Relaxed structures: TiO2

One point defect at a time was put into TiO2: Ti vacancy; O interstitial. The perfect cell has 24 atoms. Its lattice was held, and the atoms relaxed.

TiO2 (P42/mnm), relaxed in PW91 (SIESTA):
{"group": "P4_2/mnm", "cell": {"a": 4.641, "c": 2.972}, "sites": [["O", "4f", 0.1948, 0.1948, 0], ["Ti", "2b", 0, 0, 0.5]]}

A neutral Ti vacancy in TiO2 (P42/mnm), 24-atom cell, spin-polarized, relaxed in PW91 (SIESTA):
{"group": "C2/m", "cell": {"a": 13.58, "b": 6.563, "c": 6.563, "beta": 118.9}, "sites": [["O", "4g", 0, 0.3108, 0], ["O", "4h", 0, 0.1934, 0.5], ["O", "4i", 0.1187, 0.5, 0.4222], ["O", "4i", 0.1248, 0.5, 0.8191], ["O", "4i", 0.1361, 0, 0.9559], ["O", "4i", 0.1592, 0, 0.4091], ["O", "8j", 0.2463, 0.1969, 0.7445], ["Ti", "2d", 0, 0.5, 0.5], ["Ti", "4i", 0.1132, 0.5, 0.1189], ["Ti", "4i", 0.1197, 0, 0.6641], ["Ti", "4i", 0.2471, 0.5, 0.7469]]}

A neutral O interstitial in TiO2 (P42/mnm), 24-atom cell, relaxed in PW91 (SIESTA):
25
Lattice="-4.6406 4.6406 0 -4.6406 -4.6406 0 4.6406 0 5.9446" pbc="T T T"
O -6.178 0.5 0.397
O -1.389 -1.445 1.444
Ti -0.033 -0.032 1.401
O -5.908 -1.576 1.528
Ti -4.551 0.103 1.487
O -3.137 1.395 1.472
O -3.37 -3.116 1.558
O 1.007 -0.935 2.838
Ti -2.384 -2.324 2.941
O -5.487 0.942 2.946
O -3.688 -0.844 2.966
O -0.865 0.788 2.987
Ti -2.174 2.198 2.952
Ti 0.241 -0.168 4.308
O -1.323 -1.424 4.443
Ti -4.681 0.006 4.409
O 1.54 1.38 4.414
O -1.438 3.296 4.399
O -3.194 1.43 4.457
O -0.491 1.251 5.652
O -0.873 -3.753 5.909
Ti -2.202 -2.195 5.929
O -3.706 -0.928 5.918
O 0.924 -0.917 5.94
Ti -2.333 2.308 5.926
